Crystal record: ScPd4ZnGa2 (Immm)

ScPd4ZnGa2 was built from ScPd4ZnGa2 (P4/mmm) by rearranging the Sc and Ga atoms into a pattern of space group Immm.

How was it computed?
r2SCAN: meta-GGA DFT (VASP), gave the structure

Computing times, on virtual CPUs of a shared Intel Xeon server
Method | k-points | One run
r2SCAN (VASP) | 5×5×5 | not given
r2SCAN (GPAW) | 5×5×5 | 60 min on 8 CPUs
r2SCAN-L (VASP) | 5×5×5 | not given
One run is the wall time to compute the 16-atom cell from scratch, at fixed geometry with those k-points, plus any analysis of its bands, orbitals and charges, which differs between methods.

The density of states is a broadened average over interpolated bands, and can be 20% or more from the value at the Fermi level itself.

Where are the atoms?
The crystal is orthorhombic (Immm). Its primitive cell in extended XYZ format, in Å:
16
Lattice="-4.3926 4.3926 0 -4.4782 -4.4782 0 4.4354 0.0428 6.1512" pbc="T T T"
Sc 0 0 0
Sc -2.239 -2.239 0
Ga -4.435 -0.043 0
Ga 0 0 2.961
Ga -4.435 -0.043 3.19
Ga -2.196 2.196 0
Zn -2.239 -2.239 2.98
Zn -2.196 2.196 3.171
Pd -4.506 -2.207 1.581
Pd -4.365 2.121 1.581
Pd 0.07 2.164 4.57
Pd -0.07 -2.164 4.57
Pd -6.599 -0.113 1.581
Pd -2.272 0.027 1.581
Pd 2.164 0.07 4.57
Pd -2.164 -0.07 4.57

What is known of its stability?
In r2SCAN another ordering, of space group I-4m2, lies 26 meV/atom lower.

What does the calculation predict?
Property | r2SCAN
Formation energy (eV/atom) | −0.710
Volume per atom (Å³) | 15.12
Density of states within 0.4 eV of E_F (states/eV per atom) | 0.35

It has no band gap in r2SCAN. The machine-learned potential PET-MAD-S 1.6 has no result, as it relaxes the crystal to another structure.